Relaxed structures: InGaSe2

In InGaSe2, every Se atom was replaced by S or Te. Each began in the structure of InGaSe2, and the atoms and the lattice relaxed within its symmetry.

InGaSe2 (P-6m2), relaxed in PBE+D3(BJ) (Quantum ESPRESSO):
{"group": "P-6m2", "cell": {"a": 3.892, "c": 16.352}, "sites": [["Ga", "2g", 0, 0, 0.0749], ["In", "2h", "1/3", "2/3", 0.415], ["Se", "2g", 0, 0, 0.3316], ["Se", "2h", "1/3", "2/3", 0.1435]]}
